Relaxed structures: Rh5Pt4

Films of Rh5Pt4 with (001) faces were cut to different thicknesses. Each has the bulk's composition, and bare surfaces. The in-plane lattice was held at the bulk's, and all atoms relaxed.

The (001) surface of Rh5Pt4 (I4/mmm), 3.8 Å film, relaxed in r2SCAN:
18
Lattice="8.1993 0 0 0 8.1993 0 0 0 14.9177" pbc="T T F"
Rh 4.1 4.1 6.538
Rh 4.1 1.337 6.583
Pt 1.355 1.355 6.554
Pt 6.844 1.355 6.554
Rh 1.337 4.1 6.583
Rh 6.862 4.1 6.583
Pt 1.355 6.844 6.554
Pt 6.844 6.844 6.554
Rh 4.1 6.862 6.583
Rh 2.762 0 8.335
Rh 5.437 0 8.335
Rh 0 2.762 8.335
Rh 0 5.437 8.335
Rh 0 0 8.379
Pt 2.745 2.745 8.364
Pt 5.455 2.745 8.364
Pt 2.745 5.455 8.364
Pt 5.455 5.455 8.364

The (001) surface of Rh5Pt4 (I4/mmm), 3.8 Å film, relaxed in PBEsol:
18
Lattice="8.153 0 0 0 8.153 0 0 0 14.9177" pbc="T T F"
Rh 4.076 1.338 6.586
Pt 1.352 1.352 6.553
Pt 6.801 1.352 6.553
Rh 1.338 4.076 6.586
Rh 4.076 4.076 6.553
Rh 6.815 4.076 6.586
Pt 1.352 6.801 6.553
Rh 4.076 6.815 6.586
Pt 6.801 6.801 6.553
Rh 2.738 0 8.332
Rh 5.415 0 8.332
Rh 0 2.738 8.332
Rh 0 5.415 8.332
Rh 0 0 8.364
Pt 2.724 2.724 8.365
Pt 5.429 2.724 8.365
Pt 2.724 5.429 8.365
Pt 5.429 5.429 8.365

The (001) surface of Rh5Pt4 (I4/mmm), 5.8 Å film, relaxed in r2SCAN:
27
Lattice="8.1993 0 0 0 8.1993 0 0 0 16.8355" pbc="T T F"
Pt 1.368 1.368 6.529
Pt 6.831 1.368 6.529
Pt 1.368 6.831 6.529
Pt 6.831 6.831 6.529
Rh 4.1 1.351 6.599
Rh 1.351 4.1 6.599
Rh 4.1 4.1 6.625
Rh 6.848 4.1 6.599
Rh 4.1 6.848 6.599
Rh 0 0 8.418
Rh 2.738 0 8.418
Rh 5.461 0 8.418
Rh 0 2.738 8.418
Pt 2.715 2.715 8.418
Pt 5.485 2.715 8.418
Rh 0 5.461 8.418
Pt 2.715 5.485 8.418
Pt 5.485 5.485 8.418
Rh 4.1 1.351 10.236
Rh 1.351 4.1 10.236
Rh 4.1 4.1 10.21
Rh 6.848 4.1 10.236
Rh 4.1 6.848 10.236
Pt 1.368 1.368 10.307
Pt 6.831 1.368 10.307
Pt 1.368 6.831 10.307
Pt 6.831 6.831 10.307

The (001) surface of Rh5Pt4 (I4/mmm), 5.8 Å film, relaxed in PBEsol:
27
Lattice="8.153 0 0 0 8.153 0 0 0 16.8355" pbc="T T F"
Pt 1.361 1.361 6.542
Pt 6.792 1.361 6.542
Pt 1.361 6.792 6.542
Pt 6.792 6.792 6.542
Rh 4.076 1.344 6.602
Rh 1.344 4.076 6.602
Rh 4.076 4.076 6.619
Rh 6.809 4.076 6.602
Rh 4.076 6.809 6.602
Rh 0 0 8.418
Rh 2.726 0 8.418
Rh 5.427 0 8.418
Rh 0 2.726 8.418
Pt 2.703 2.703 8.418
Pt 5.45 2.703 8.418
Rh 0 5.427 8.418
Pt 2.703 5.45 8.418
Pt 5.45 5.45 8.418
Rh 4.076 1.344 10.233
Rh 1.344 4.076 10.233
Rh 4.076 4.076 10.216
Rh 6.809 4.076 10.233
Rh 4.076 6.809 10.233
Pt 1.361 1.361 10.293
Pt 6.792 1.361 10.293
Pt 1.361 6.792 10.293
Pt 6.792 6.792 10.293

The (001) surface of Rh5Pt4 (I4/mmm), 7.7 Å film, relaxed in r2SCAN:
36
Lattice="8.1993 0 0 0 8.1993 0 0 0 18.7532" pbc="T T F"
Pt 1.364 1.364 6.536
Pt 6.835 1.364 6.536
Pt 1.364 6.835 6.536
Pt 6.835 6.835 6.536
Rh 4.1 1.338 6.566
Rh 1.338 4.1 6.566
Rh 4.1 4.1 6.575
Rh 6.861 4.1 6.566
Rh 4.1 6.861 6.566
Rh 0 0 8.439
Rh 2.765 0 8.418
Rh 5.434 0 8.418
Pt 2.731 2.731 8.415
Pt 5.468 2.731 8.415
Rh 0 2.765 8.418
Rh 0 5.434 8.418
Pt 2.731 5.468 8.415
Pt 5.468 5.468 8.415
Rh 4.1 1.334 10.335
Pt 1.368 1.368 10.338
Pt 6.831 1.368 10.338
Rh 1.334 4.1 10.335
Rh 4.1 4.1 10.314
Rh 6.865 4.1 10.335
Pt 1.368 6.831 10.338
Pt 6.831 6.831 10.338
Rh 4.1 6.865 10.335
Rh 0 0 12.179
Rh 2.762 0 12.188
Rh 5.438 0 12.188
Pt 2.736 2.736 12.217
Pt 5.464 2.736 12.217
Rh 0 2.762 12.188
Rh 0 5.438 12.188
Pt 2.736 5.464 12.217
Pt 5.464 5.464 12.217

The (001) surface of Rh5Pt4 (I4/mmm), 7.7 Å film, relaxed in PBEsol:
36
Lattice="8.153 0 0 0 8.153 0 0 0 18.7532" pbc="T T F"
Rh 4.076 1.337 6.58
Pt 1.357 1.357 6.55
Pt 6.795 1.357 6.55
Rh 1.337 4.076 6.58
Rh 4.076 4.076 6.584
Rh 6.816 4.076 6.58
Pt 1.357 6.795 6.55
Rh 4.076 6.816 6.58
Pt 6.795 6.795 6.55
Rh 0 0 8.438
Rh 2.747 0 8.421
Rh 5.405 0 8.421
Rh 0 2.747 8.421
Pt 2.716 2.716 8.42
Pt 5.437 2.716 8.42
Rh 0 5.405 8.421
Pt 2.716 5.437 8.42
Pt 5.437 5.437 8.42
Rh 4.076 1.329 10.332
Pt 1.361 1.361 10.333
Pt 6.792 1.361 10.333
Rh 1.329 4.076 10.332
Rh 4.076 4.076 10.315
Rh 6.824 4.076 10.332
Pt 1.361 6.792 10.333
Rh 4.076 6.824 10.332
Pt 6.792 6.792 10.333
Rh 0 0 12.169
Rh 2.74 0 12.173
Rh 5.413 0 12.173
Rh 0 2.74 12.173
Pt 2.719 2.719 12.203
Pt 5.434 2.719 12.203
Rh 0 5.413 12.173
Pt 2.719 5.434 12.203
Pt 5.434 5.434 12.203
